Relaxed structures from a DFT study of Ag on Cd's site in CdS (F-43m)

They can include metastable forms and reference structures, such as a clean host or a free molecule. Learned potentials proposed many of the starting structures, and made any amorphous part.

A periodic cell (AgCd26S27, charge -1), relaxed in r2SCAN:
54
Lattice="-8.8163 0 8.8163 0 8.8163 8.8163 -8.8163 8.8163 0" pbc="T T T"
S -4.409 4.4 4.407
S -7.347 7.329 4.407
S -10.293 10.274 4.404
Cd -2.941 2.934 5.875
Cd -5.886 5.874 5.88
Cd -8.82 8.813 5.865
S -7.343 4.388 7.345
S -10.288 7.33 7.345
S -4.411 7.328 7.346
S -13.227 10.274 7.34
S -7.352 10.275 7.347
S -10.294 13.218 7.339
Ag -8.824 0.017 8.807
Cd -8.819 5.861 8.814
Cd -11.768 8.813 8.813
Cd -5.871 8.816 8.814
Cd -14.723 11.718 8.841
Cd -8.822 11.774 8.812
Cd -11.739 14.713 8.843
S -10.288 4.388 10.289
S -13.225 7.328 10.286
S -7.348 7.331 10.284
S -16.163 10.259 10.285
S -10.286 10.275 10.282
S -4.407 10.274 10.291
S -13.228 13.204 10.276
S -7.344 13.217 10.289
S -10.286 16.149 10.282
Cd -11.752 5.874 11.747
Cd -14.715 8.83 11.734
Cd -17.607 11.718 11.725
Cd -8.846 14.714 11.731
Cd -11.735 17.596 11.73
Cd -8.818 8.815 11.763
Cd -11.767 11.753 11.761
Cd -5.881 11.753 11.751
Cd -14.692 14.676 11.757
S -10.287 7.329 13.223
S -13.223 10.258 13.226
S -7.341 10.274 13.225
S -16.174 13.204 13.221
S -10.277 13.204 13.223
S -13.225 16.147 13.224
Cd -11.736 8.827 14.714
Cd -8.843 11.722 14.717
Cd -14.688 11.752 14.682
Cd -17.606 14.713 14.711
Cd -11.761 14.673 14.687
Cd -14.717 17.597 14.714
S -10.288 10.262 16.16
S -13.226 13.204 16.171
S -16.165 16.149 16.163
Cd -11.732 11.722 17.605
Cd -14.716 14.713 17.604

A periodic cell (AgCd26S27, charge +1), relaxed in r2SCAN:
54
Lattice="-8.8163 0 8.8163 0 8.8163 8.8163 -8.8163 8.8163 0" pbc="T T T"
Cd -5.847 2.95 2.969
Cd -5.723 8.558 3.092
S -10.312 10.33 4.348
S -4.412 4.495 4.404
S -7.445 7.365 4.376
Cd -3.122 8.54 5.695
Cd -2.976 2.955 5.839
Cd -5.861 6 5.849
Cd -8.771 14.57 5.849
Cd -8.872 8.911 5.853
Cd -5.9 11.744 5.902
Cd -8.684 3.01 5.995
S -7.336 4.652 7.335
S -10.34 7.418 7.293
S -13.283 10.33 7.319
S -10.304 13.182 7.33
S -4.381 7.358 7.439
S -7.352 10.268 7.351
S -9.542 1.664 8.092
Cd -5.98 3.024 8.684
Cd -8.818 6.102 8.814
Cd -11.779 8.911 8.761
Cd -8.819 11.76 8.814
Cd -5.853 14.569 8.764
Ag -8.878 16.763 8.755
Cd -11.639 3.01 8.949
Cd -5.859 8.905 8.865
Cd -11.782 14.57 8.865
S -8.046 1.685 9.585
S -13.258 7.366 10.186
S -10.299 4.652 10.295
S -7.293 7.413 10.34
S -10.282 10.268 10.281
S -4.351 10.324 10.307
S -13.313 13.094 10.296
S -7.332 13.182 10.299
S -10.422 15.981 10.423
Cd -8.948 3.025 11.65
Cd -11.729 11.743 11.734
Cd -11.786 6 11.769
Cd -8.768 8.905 11.774
Cd -8.865 14.567 11.78
Cd -14.693 14.67 11.756
Cd -11.776 17.608 11.773
S -16.155 13.095 13.135
S -10.196 7.357 13.249
S -13.231 10.251 13.218
S -13.221 16.109 13.227
S -7.326 10.325 13.281
S -10.287 13.088 13.323
Cd -11.754 14.665 14.693
Cd -14.676 17.609 14.672
S -16.028 15.982 16.025
S -13.127 13.088 16.16

A periodic cell (AgCd26S27, charge +1, atomic moments summing to 1.5 μB), relaxed in r2SCAN:
54
Lattice="-8.8163 0 8.8163 0 8.8163 8.8163 -8.8163 8.8163 0" pbc="T T T"
Cd -2.94 0.019 2.945
Cd -2.933 5.845 2.922
Cd -8.827 5.887 2.939
Cd -5.885 8.785 2.934
Cd -8.804 11.722 2.922
S -4.406 4.389 4.41
S -7.35 7.323 4.42
S -10.277 10.277 4.417
Cd -5.874 0.023 5.877
Cd -5.89 5.847 5.883
Cd -11.751 5.878 5.885
Cd -8.809 8.812 5.887
Cd -2.96 8.799 5.854
Cd -5.878 11.749 5.872
Cd -11.745 11.766 5.886
S -10.281 7.336 7.349
S -4.425 7.326 7.341
S -7.348 10.284 7.348
S -7.364 4.365 7.357
S -13.214 10.278 7.355
S -10.277 13.236 7.354
Cd -8.816 5.871 8.816
Cd -2.937 5.9 8.816
Cd -11.744 8.811 8.823
Cd -5.885 8.814 8.81
Cd -14.712 11.722 8.827
Cd -2.923 11.712 8.791
Cd -8.815 11.758 8.818
Ag -8.819 17.612 8.815
S -10.275 4.362 10.267
S -13.213 7.323 10.282
S -7.35 7.337 10.282
S -16.177 10.198 10.273
S -10.285 10.284 10.285
S -4.413 10.276 10.282
S -13.228 13.215 10.281
S -7.351 13.231 10.283
S -10.269 16.197 10.275
Cd -5.883 5.882 11.75
Cd -8.821 8.815 11.747
Cd -5.883 11.763 11.748
Cd -11.762 11.749 11.755
S -10.293 7.327 13.204
S -13.24 10.27 13.21
S -7.351 10.278 13.22
S -16.166 13.213 13.22
S -10.291 13.21 13.226
S -13.224 16.156 13.227
Cd -8.817 5.901 14.689
Cd -8.842 11.715 14.711
S -10.281 10.196 16.168
S -13.224 13.208 16.161
S -16.176 16.196 16.177
Cd -14.699 14.704 17.624

A periodic cell (AgCd26S27, charge +3, atomic moments summing to 1.4 μB), relaxed in r2SCAN:
54
Lattice="-8.8163 0 8.8163 0 8.8163 8.8163 -8.8163 8.8163 0" pbc="T T T"
Cd -3.016 3.074 0.222
Cd -5.841 2.929 2.967
Cd -0.248 3.079 3.004
Cd -5.684 8.533 3.14
S -4.41 4.465 4.398
S -7.433 7.342 4.385
S -10.33 10.257 4.383
Cd -3.151 8.526 5.658
Cd -2.981 2.939 5.837
Cd -8.566 3.066 5.819
Cd -5.836 5.987 5.854
Cd -8.85 8.862 5.885
Cd -5.923 11.721 5.9
Cd -8.808 14.571 5.853
S -7.318 4.609 7.334
S -10.332 7.378 7.306
S -13.257 10.259 7.299
S -10.303 13.161 7.33
S -4.36 7.345 7.438
S -7.355 10.254 7.354
S -9.512 1.861 8.116
Cd -5.799 3.075 8.597
Cd -8.816 6.065 8.809
Cd -11.757 8.867 8.781
Cd -5.879 8.862 8.838
Cd -8.821 11.735 8.81
Cd -11.758 14.566 8.849
Cd -5.886 14.569 8.78
Ag -8.835 17.128 8.813
S -8.082 1.885 9.556
S -13.278 7.355 10.183
S -10.314 4.611 10.291
S -7.302 7.376 10.319
S -10.283 10.256 10.273
S -4.374 10.25 10.325
S -13.274 13.117 10.31
S -7.334 13.155 10.297
S -10.33 16.002 10.354
Cd -5.894 5.848 11.738
Cd -8.787 8.86 11.735
Cd -11.714 11.718 11.731
Cd -11.803 5.993 11.76
Cd -8.831 14.556 11.78
Cd -11.764 17.563 11.769
S -10.208 7.343 13.237
S -13.232 10.272 13.219
S -7.305 10.25 13.244
S -16.156 13.12 13.159
S -13.226 16.073 13.227
S -10.293 13.107 13.299
Cd -11.742 14.659 14.708
Cd -14.69 17.566 14.681
S -13.177 13.117 16.143
S -16.129 16.015 16.102

A periodic cell (AgCd26S27, atomic moments summing to 0.7 μB), relaxed in r2SCAN:
54
Lattice="-8.8163 0 8.8163 0 8.8163 8.8163 -8.8163 8.8163 0" pbc="T T T"
Cd -8.81 5.876 2.934
Cd -11.716 8.806 2.91
S -4.405 4.39 4.411
S -7.337 7.336 4.406
S -10.272 10.272 4.401
Cd -5.871 5.881 5.881
Cd -8.81 8.807 5.875
Cd -11.756 11.739 5.876
Cd -8.814 14.703 5.894
S -7.343 4.397 7.347
S -10.283 7.337 7.348
S -4.395 7.338 7.347
S -7.34 10.273 7.346
S -10.287 13.202 7.345
S -13.236 10.271 7.355
Cd -8.816 5.87 8.818
Cd -11.759 8.809 8.82
Cd -5.871 8.81 8.814
Cd -14.718 11.743 8.843
Cd -8.814 11.748 8.816
Cd -11.733 14.703 8.821
Cd -5.886 14.696 8.818
Ag -8.816 17.621 8.816
S -10.284 4.399 10.294
S -13.229 7.339 10.293
S -7.347 7.341 10.287
S -16.186 10.26 10.267
S -10.287 10.275 10.288
S -4.391 10.27 10.283
S -13.219 13.226 10.283
S -7.339 13.2 10.292
S -10.239 16.149 10.258
Cd -14.715 8.845 11.736
Cd -17.6 11.748 11.737
Cd -11.753 5.884 11.76
Cd -5.875 5.879 11.755
Cd -8.823 8.811 11.76
Cd -5.872 11.737 11.76
Cd -11.761 11.753 11.758
S -10.289 7.342 13.237
S -13.222 10.275 13.227
S -7.354 10.273 13.237
S -16.161 13.228 13.232
S -10.287 13.221 13.222
S -13.223 16.173 13.224
Cd -11.73 8.852 14.721
Cd -8.843 11.749 14.716
Cd -14.688 11.754 14.69
Cd -11.757 14.694 14.691
Cd -14.727 17.622 14.724
S -10.256 10.262 16.192
S -13.223 13.222 16.164
S -16.196 16.151 16.202
Cd -11.731 11.749 17.613

A periodic cell (AgCd26S27, charge +2, atomic moments summing to 0.7 μB), relaxed in r2SCAN:
54
Lattice="-8.8163 0 8.8163 0 8.8163 8.8163 -8.8163 8.8163 0" pbc="T T T"
Cd -2.963 3.044 0.165
Cd -5.82 2.935 2.942
Cd -0.25 3.064 2.959
Cd -5.698 8.539 3.133
S -4.41 4.471 4.403
S -7.426 7.344 4.404
S -10.339 10.281 4.394
Cd -3.135 8.533 5.662
Cd -8.805 14.549 5.82
Cd -2.996 2.942 5.862
Cd -8.561 3.056 5.859
Cd -5.82 5.996 5.869
Cd -8.859 8.876 5.882
Cd -5.919 11.727 5.902
S -7.302 4.625 7.349
S -10.336 7.382 7.302
S -13.285 10.266 7.316
S -10.303 13.168 7.329
S -4.341 7.359 7.449
S -7.353 10.257 7.357
S -9.488 1.817 8.069
Cd -5.848 3.053 8.646
Cd -8.818 6.07 8.811
Cd -11.764 8.873 8.776
Cd -5.874 8.87 8.847
Cd -8.82 11.746 8.812
Cd -5.928 14.602 8.754
Ag -8.864 17.066 8.812
Cd -11.718 14.596 8.869
S -8.102 1.834 9.585
S -13.295 7.361 10.175
S -10.33 4.621 10.275
S -7.299 7.381 10.324
S -10.283 10.257 10.272
S -4.343 10.257 10.309
S -13.264 13.128 10.299
S -7.329 13.163 10.298
S -10.314 15.994 10.424
Cd -11.818 5.993 11.749
Cd -8.781 8.873 11.743
Cd -11.717 11.726 11.727
Cd -14.699 14.661 11.742
Cd -8.825 14.53 11.82
Cd -11.758 17.56 11.785
S -16.158 13.095 13.132
S -10.213 7.341 13.221
S -13.231 10.268 13.218
S -7.294 10.278 13.23
S -13.227 16.081 13.228
S -10.293 13.083 13.327
Cd -11.755 14.656 14.704
Cd -14.696 17.566 14.666
S -16.153 16.028 16.043
S -13.188 13.126 16.154

A periodic cell (AgCd26S27, charge +2, atomic moments summing to 0.7 μB), relaxed in r2SCAN:
54
Lattice="-8.8163 0 8.8163 0 8.8163 8.8163 -8.8163 8.8163 0" pbc="T T T"
Cd -2.958 3.039 0.194
Cd -5.82 2.92 2.924
Cd -0.218 3.076 2.986
Cd -5.734 8.564 3.082
S -4.419 4.467 4.38
S -7.44 7.356 4.374
S -10.334 10.277 4.379
Cd -3.156 8.52 5.638
Cd -2.993 2.944 5.836
Cd -5.832 6.011 5.828
Cd -8.804 14.576 5.844
Cd -8.528 3.032 5.878
Cd -8.87 8.867 5.878
Cd -5.909 11.71 5.914
S -7.285 4.635 7.329
S -10.333 7.363 7.301
S -13.267 10.274 7.298
S -10.306 13.164 7.318
S -4.352 7.352 7.433
S -7.36 10.243 7.356
S -9.347 1.763 8.175
Cd -5.808 3.078 8.634
Cd -5.946 14.614 8.744
Ag -9.047 16.999 8.737
Cd -8.811 6.05 8.806
Cd -11.764 8.866 8.758
Cd -5.887 8.85 8.844
Cd -8.828 11.74 8.804
Cd -11.747 14.575 8.851
S -7.955 1.887 9.664
S -13.3 7.362 10.16
S -10.316 4.607 10.281
S -7.3 7.361 10.33
S -10.283 10.242 10.263
S -4.34 10.233 10.299
S -13.249 13.12 10.32
S -7.333 13.159 10.286
S -10.363 15.957 10.431
Cd -11.828 5.989 11.728
Cd -8.789 8.856 11.736
Cd -11.703 11.706 11.735
Cd -14.695 14.648 11.749
Cd -8.831 14.514 11.818
Cd -11.775 17.547 11.805
S -10.224 7.329 13.211
S -13.249 10.261 13.201
S -7.293 10.266 13.213
S -16.15 13.114 13.175
S -10.272 13.05 13.343
S -13.225 16.06 13.251
Cd -11.744 14.622 14.711
Cd -14.682 17.575 14.66
S -16.169 16.089 16.062
S -13.189 13.114 16.175

A periodic cell (AgCd63S64, charge -1), relaxed in r2SCAN:
128
Lattice="-11.755 0 11.755 0 11.755 11.755 -11.755 11.755 0" pbc="T T T"
Cd -5.877 5.877 0.003
Cd -5.867 2.933 2.932
Cd -2.931 5.864 2.932
S -4.41 4.407 4.411
S -7.345 7.342 4.41
S -10.283 10.279 4.404
S -13.229 13.222 4.402
Cd -5.878 0.005 5.877
Cd -8.823 2.933 5.889
Cd -2.932 2.933 5.866
Cd -11.753 5.877 5.878
Cd -5.878 5.879 5.877
Cd -0.003 5.876 5.876
Cd -8.823 8.822 5.868
Cd -2.932 8.822 5.888
Cd -11.756 11.756 5.854
Cd -5.877 11.752 5.879
S -7.344 4.407 7.345
S -10.278 7.342 7.35
S -4.41 7.342 7.345
S -13.223 10.283 7.345
S -7.348 10.274 7.348
S -16.162 13.229 7.348
S -10.288 13.22 7.346
S -13.232 16.159 7.348
Cd -5.889 2.933 8.823
Cd -8.824 5.864 8.824
Cd -2.932 5.89 8.823
Cd -11.757 8.811 8.812
Cd -5.868 8.822 8.823
Cd -14.698 11.754 8.812
Cd -8.812 11.757 8.812
Cd -11.754 14.7 8.813
S -10.283 4.394 10.284
S -13.222 7.339 10.288
S -7.349 7.343 10.279
S -16.165 10.283 10.287
S -10.284 10.28 10.285
S -4.404 10.278 10.284
S -19.108 13.222 10.281
S -13.225 13.223 10.285
S -7.345 13.221 10.289
S -16.162 16.159 10.278
S -10.288 16.165 10.288
S -13.228 19.107 10.283
Ag -11.76 0.023 11.749
Cd -11.755 5.851 11.755
Cd -5.879 5.876 11.752
Cd -14.697 8.811 11.754
Cd -8.813 8.812 11.757
Cd -17.656 11.756 11.755
Cd -11.755 11.755 11.755
Cd -5.855 11.757 11.756
Cd -20.599 14.663 11.782
Cd -14.698 14.7 11.757
Cd -8.813 14.7 11.753
Cd -11.756 17.662 11.755
Cd -14.67 20.598 11.783
S -13.226 4.394 13.227
S -16.16 7.342 13.233
S -10.287 7.34 13.224
S -19.105 10.279 13.228
S -13.225 10.28 13.226
S -7.345 10.283 13.225
S -22.041 13.214 13.224
S -16.165 13.22 13.223
S -10.284 13.223 13.226
S -4.402 13.223 13.229
S -19.094 16.165 13.217
S -13.222 16.165 13.223
S -7.347 16.16 13.233
S -16.173 19.088 13.219
S -10.283 19.107 13.227
S -13.22 22.041 13.22
Cd -17.642 8.822 14.687
Cd -11.753 8.812 14.698
Cd -20.594 11.778 14.672
Cd -14.698 11.757 14.698
Cd -8.813 11.755 14.698
Cd -23.483 14.663 14.666
Cd -17.643 14.694 14.695
Cd -11.757 14.7 14.697
Cd -20.572 17.619 14.694
Cd -14.695 17.643 14.696
Cd -8.824 17.645 14.686
Cd -17.623 20.569 14.695
Cd -11.782 20.599 14.668
Cd -14.668 23.48 14.667
S -13.231 7.343 16.162
S -16.162 10.274 16.163
S -10.286 10.283 16.167
S -19.092 13.213 16.173
S -13.222 13.221 16.166
S -7.347 13.229 16.163
S -22.049 16.165 16.171
S -16.16 16.156 16.163
S -10.277 16.16 16.163
S -19.104 19.097 16.162
S -13.217 19.089 16.173
S -16.173 22.043 16.173
Cd -20.571 14.694 17.622
Cd -14.694 14.694 17.645
Cd -17.632 17.631 17.633
Cd -20.571 20.569 17.643
Cd -14.695 20.569 17.623
Cd -11.755 11.756 17.656
S -13.226 10.279 19.107
S -16.17 13.213 19.095
S -10.281 13.223 19.109
S -19.103 16.157 19.105
S -13.215 16.166 19.095
S -22.047 19.088 19.093
S -16.16 19.097 19.105
S -19.092 22.043 19.092
Cd -14.67 11.777 20.596
Cd -17.621 14.694 20.571
Cd -11.781 14.666 20.597
Cd -20.57 17.643 20.571
Cd -14.694 17.619 20.572
Cd -23.482 20.598 20.597
Cd -17.642 20.569 20.571
Cd -20.598 23.48 20.598
S -13.224 13.219 22.041
S -16.17 16.166 22.05
S -19.092 19.089 22.048
S -22.044 22.041 22.045
Cd -14.668 14.665 23.484
Cd -20.596 20.599 23.483

A periodic cell (AgCd63S64, charge +1, atomic moments summing to 1.5 μB), relaxed in r2SCAN:
128
Lattice="-11.755 0 11.755 0 11.755 11.755 -11.755 11.755 0" pbc="T T T"
Cd -2.94 0.017 2.942
Cd -5.883 2.946 2.935
Cd -8.819 5.884 2.935
Cd -2.931 5.861 2.927
Cd -11.758 8.835 2.937
Cd -5.869 8.802 2.939
Cd -11.744 14.662 2.923
Cd -8.804 11.737 2.952
S -4.405 4.4 4.407
S -7.345 7.339 4.409
S -10.282 10.274 4.42
S -13.22 13.219 4.416
Cd -5.877 0.01 5.878
Cd -8.819 2.947 5.871
Cd -2.936 2.949 5.885
Cd -5.877 5.874 5.877
Cd -14.691 8.818 5.885
Cd -8.814 8.802 5.887
Cd -2.944 8.804 5.863
Cd -5.885 11.74 5.87
Cd -11.749 11.751 5.888
Cd -8.817 14.685 5.878
S -7.347 4.4 7.349
S -4.408 7.341 7.346
S -7.351 10.277 7.348
S -16.16 13.222 7.349
S -10.289 7.332 7.355
S -13.224 10.281 7.351
S -10.284 13.222 7.352
S -13.218 16.168 7.354
Cd -8.814 0.018 8.814
Cd -5.869 2.949 8.819
Cd -8.826 5.862 8.823
Cd -2.933 5.89 8.821
Cd -17.627 8.819 8.819
Cd -11.754 8.815 8.82
Cd -5.889 8.805 8.811
Cd -2.965 11.747 8.788
Cd -14.688 11.757 8.821
Cd -8.817 11.751 8.818
Cd -11.753 14.693 8.821
Cd -5.883 14.688 8.812
Cd -8.82 17.63 8.816
S -10.296 4.374 10.29
S -13.224 7.338 10.286
S -7.356 7.333 10.288
S -16.159 10.281 10.286
S -10.287 10.282 10.286
S -4.419 10.28 10.279
S -19.095 13.219 10.29
S -13.222 13.222 10.288
S -7.351 13.222 10.284
S -16.155 16.168 10.291
S -10.287 16.166 10.288
S -13.218 19.12 10.289
Cd -5.887 11.753 11.75
Cd -2.925 14.655 11.732
Cd -11.756 5.873 11.754
Cd -5.879 5.878 11.755
Cd -20.578 8.837 11.753
Cd -14.689 8.815 11.755
Cd -8.821 8.817 11.753
Cd -2.931 8.848 11.751
Cd -17.622 11.751 11.761
Cd -11.755 11.755 11.755
Ag -0.003 11.752 11.753
Cd -20.588 14.662 11.765
Cd -14.688 14.694 11.756
Cd -8.82 14.693 11.753
Cd -11.754 17.639 11.755
Cd -5.876 17.629 11.752
S -13.219 4.373 13.213
S -16.155 7.332 13.22
S -10.288 7.34 13.222
S -19.091 10.274 13.226
S -13.224 10.282 13.223
S -7.35 10.282 13.224
S -22.043 13.148 13.223
S -16.157 13.222 13.226
S -10.287 13.222 13.222
S -4.413 13.217 13.221
S -19.111 16.148 13.223
S -13.222 16.166 13.222
S -7.352 16.164 13.22
S -16.153 19.113 13.222
S -10.289 19.115 13.222
S -13.206 22.079 13.215
Cd -8.819 5.88 14.691
Cd -11.757 8.817 14.689
Cd -5.883 8.822 14.69
Cd -14.692 11.751 14.692
Cd -8.821 11.758 14.688
Cd -17.632 14.685 14.693
Cd -11.756 14.693 14.689
Cd -14.693 17.63 14.69
S -13.222 7.333 16.153
S -16.163 10.277 16.158
S -10.286 10.283 16.159
S -19.098 13.22 16.166
S -13.226 13.223 16.159
S -7.348 13.222 16.162
S -22.04 16.148 16.153
S -16.166 16.161 16.158
S -10.29 16.164 16.157
S -19.1 19.099 16.164
S -13.227 19.105 16.157
S -16.159 22.038 16.162
Cd -11.754 5.878 17.629
Cd -8.819 8.822 17.626
Cd -11.759 11.754 17.622
Cd -14.698 14.689 17.626
Cd -17.634 17.629 17.631
Cd -11.757 17.629 17.635
S -13.231 10.279 19.088
S -16.181 13.222 19.084
S -10.289 13.219 19.096
S -13.228 16.147 19.106
S -19.106 16.161 19.099
S -22.042 19.112 19.11
S -16.166 19.096 19.101
S -19.104 22.038 19.106
Cd -11.757 8.848 20.574
Cd -11.778 14.657 20.583
Cd -14.694 17.629 20.572
S -13.231 13.145 22.031
S -16.159 16.146 22.039
S -19.11 19.106 22.039
S -22.053 22.08 22.056

A periodic cell (AgCd63S64, atomic moments summing to 0.7 μB), relaxed in r2SCAN:
128
Lattice="-11.755 0 11.755 0 11.755 11.755 -11.755 11.755 0" pbc="T T T"
Cd -5.878 5.884 0.006
Cd -8.825 8.823 0.011
Cd -5.867 2.934 2.935
Cd -8.809 5.873 2.945
Cd -11.739 8.817 2.937
Cd -5.883 8.825 2.942
Cd -14.645 11.76 2.898
S -4.406 4.404 4.409
S -7.343 7.341 4.411
S -10.276 10.286 4.408
S -13.21 13.228 4.399
Cd -5.876 0.001 5.878
Cd -8.82 2.936 5.887
Cd -2.933 2.936 5.87
Cd -11.749 5.883 5.877
Cd -5.877 5.877 5.879
Cd -0.005 5.885 5.88
Cd -14.687 8.823 5.876
Cd -8.811 8.822 5.875
Cd -2.941 8.825 5.885
Cd -11.747 11.757 5.87
Cd -5.877 11.757 5.878
S -7.346 4.404 7.348
S -10.28 7.349 7.346
S -4.409 7.342 7.346
S -13.22 10.288 7.347
S -7.344 10.283 7.349
S -16.162 13.222 7.348
S -10.282 13.224 7.346
S -13.225 16.157 7.345
Cd -11.781 2.945 8.835
Cd -5.887 2.935 8.822
Cd -14.695 5.884 8.816
Cd -8.815 5.881 8.818
Cd -2.944 5.874 8.812
Cd -17.635 8.824 8.822
Cd -11.752 8.818 8.817
Cd -5.869 8.824 8.816
Cd -0.012 8.822 8.822
Cd -14.691 11.756 8.819
Cd -8.812 11.758 8.815
Cd -11.753 14.694 8.815
Cd -8.818 17.636 8.818
Cd -8.861 0.005 8.857
S -10.284 4.412 10.285
S -13.224 7.349 10.287
S -7.343 7.35 10.282
S -16.164 10.288 10.29
S -10.283 10.287 10.285
S -4.399 10.289 10.28
S -19.115 13.225 10.297
S -13.223 13.224 10.287
S -7.342 13.224 10.286
S -16.166 16.156 10.284
S -10.284 16.159 10.286
S -13.228 19.087 10.282
Cd -14.668 2.942 11.734
Cd -2.925 8.825 11.745
Cd -5.867 11.756 11.749
Cd -8.842 2.939 11.78
Cd -11.755 5.877 11.756
Cd -5.875 5.884 11.75
Cd -14.694 8.819 11.758
Cd -8.815 8.819 11.753
Cd -17.643 11.757 11.762
Cd -11.755 11.757 11.756
Cd -14.696 14.694 11.757
Cd -8.813 14.694 11.754
Cd -11.755 17.634 11.755
Ag -11.757 23.501 11.753
S -13.224 4.413 13.23
S -16.165 7.35 13.231
S -10.284 7.349 13.226
S -19.107 10.287 13.233
S -13.225 10.287 13.227
S -7.345 10.288 13.222
S -22.057 13.214 13.218
S -16.166 13.224 13.226
S -10.285 13.224 13.225
S -4.392 13.224 13.215
S -19.095 16.172 13.223
S -13.224 16.16 13.225
S -7.341 16.156 13.227
S -16.157 19.106 13.222
S -10.279 19.085 13.23
S -13.176 22.018 13.191
Cd -14.693 5.883 14.696
Cd -8.814 5.884 14.695
Cd -11.757 8.819 14.695
Cd -5.873 8.824 14.688
Cd -20.588 11.787 14.68
Cd -14.697 11.759 14.697
Cd -8.818 11.756 14.692
Cd -23.482 14.701 14.677
Cd -17.638 14.697 14.696
Cd -11.756 14.694 14.696
Cd -14.692 17.636 14.692
S -16.142 22.054 16.145
S -13.228 7.351 16.168
S -16.163 10.284 16.165
S -10.289 10.289 16.166
S -19.096 13.224 16.17
S -13.227 13.225 16.166
S -7.345 13.222 16.164
S -22.038 16.177 16.175
S -16.163 16.167 16.161
S -10.283 16.156 16.167
S -19.097 19.113 16.166
S -13.222 19.103 16.162
Cd -8.822 8.823 17.635
Cd -11.763 11.757 17.642
Cd -20.567 14.698 17.63
Cd -14.697 14.698 17.636
Cd -17.632 17.635 17.633
S -13.233 10.288 19.108
S -16.169 13.225 19.097
S -10.298 13.228 19.114
S -19.102 16.168 19.105
S -13.226 16.174 19.094
S -22.042 19.105 19.106
S -16.166 19.112 19.099
S -19.12 22.054 19.121
Cd -14.676 11.792 20.588
Cd -17.628 14.698 20.57
S -16.168 16.172 22.044
S -19.106 19.106 22.045
S -13.208 13.217 22.052
S -22.083 22.019 22.078

A periodic cell (AgCd26S27, charge +2, net moment 1 μB), relaxed in HSE06:
54
Lattice="-8.8163 0 8.8163 0 8.8163 8.8163 -8.8163 8.8163 0" pbc="T T T"
Cd -3.037 3.078 0.213
Cd -5.834 2.945 2.946
Cd -0.275 3.078 3.016
Cd -5.675 8.505 3.154
S -4.409 4.474 4.402
S -7.425 7.335 4.409
S -10.342 10.265 4.399
Cd -3.156 8.503 5.644
Cd -8.539 3.068 5.802
Cd -8.798 14.575 5.847
Cd -2.983 2.95 5.857
Cd -5.835 5.981 5.876
Cd -8.851 8.871 5.888
Cd -5.925 11.727 5.898
S -7.316 4.594 7.346
S -10.33 7.378 7.31
S -13.262 10.262 7.299
S -10.302 13.175 7.331
S -4.356 7.346 7.442
S -7.353 10.263 7.358
S -9.497 1.843 8.112
Cd -5.779 3.08 8.601
Cd -8.817 6.064 8.811
Cd -11.759 8.871 8.779
Cd -5.877 8.868 8.844
Cd -8.819 11.752 8.812
Cd -5.917 14.596 8.753
Ag -8.842 17.053 8.815
Cd -11.727 14.591 8.872
S -8.103 1.867 9.544
S -13.28 7.35 10.18
S -10.317 4.594 10.278
S -7.304 7.377 10.317
S -10.283 10.264 10.27
S -4.368 10.255 10.326
S -13.267 13.126 10.308
S -7.332 13.171 10.296
S -10.351 16.01 10.408
Cd -11.803 5.981 11.743
Cd -8.786 8.87 11.736
Cd -11.711 11.726 11.732
Cd -14.703 14.668 11.746
Cd -8.838 14.562 11.785
Cd -11.769 17.549 11.783
S -16.166 13.11 13.143
S -10.214 7.336 13.215
S -13.231 10.26 13.218
S -7.29 10.261 13.227
S -13.227 16.075 13.229
S -10.284 13.1 13.313
Cd -11.75 14.663 14.701
Cd -14.688 17.552 14.67
S -13.186 13.125 16.143
S -16.114 16.026 16.052

A periodic cell (AgCd26S27, charge +1, net moment 2 μB), relaxed in HSE06:
54
Lattice="-8.8163 0 8.8163 0 8.8163 8.8163 -8.8163 8.8163 0" pbc="T T T"
Cd -5.868 5.876 0.015
Cd -5.881 2.949 2.934
Cd -2.936 5.845 2.928
Cd -8.824 11.732 2.933
Cd -2.953 0.043 2.955
Cd -8.803 5.873 2.955
Cd -5.856 8.768 2.961
S -4.407 4.388 4.408
S -7.347 7.323 4.427
S -10.28 10.276 4.424
Cd -2.974 8.783 5.84
Cd -5.863 0.044 5.862
Cd -2.935 2.954 5.882
Cd -5.885 5.845 5.882
Cd -11.745 5.876 5.889
Cd -8.81 8.81 5.892
Cd -5.883 11.745 5.876
S -4.428 7.33 7.343
S -7.348 10.282 7.348
S -7.361 4.369 7.354
S -10.282 7.332 7.351
S -13.21 10.275 7.354
S -10.278 13.229 7.354
Cd -8.817 5.871 8.815
Cd -2.948 5.889 8.792
Cd -11.74 8.81 8.823
Cd -5.892 8.812 8.81
Cd -14.701 11.732 8.807
Cd -2.934 11.724 8.805
Cd -8.816 11.752 8.817
S -10.278 4.369 10.271
S -13.207 7.324 10.283
S -7.352 7.334 10.282
S -16.156 10.195 10.294
S -10.285 10.283 10.284
S -4.418 10.273 10.28
S -13.227 13.216 10.282
S -7.352 13.225 10.282
S -10.27 16.19 10.283
Cd -5.889 5.882 11.743
Cd -8.822 8.814 11.74
Cd -11.756 11.744 11.75
S -10.29 7.329 13.201
S -13.234 10.281 13.214
S -7.353 10.275 13.213
S -16.166 13.216 13.221
S -10.293 13.211 13.223
S -13.224 16.151 13.226
Cd -8.839 5.888 14.679
Cd -8.828 11.727 14.697
S -10.306 10.2 16.139
S -13.227 13.211 16.159
S -16.17 16.191 16.176
Ag -8.825 8.824 17.626
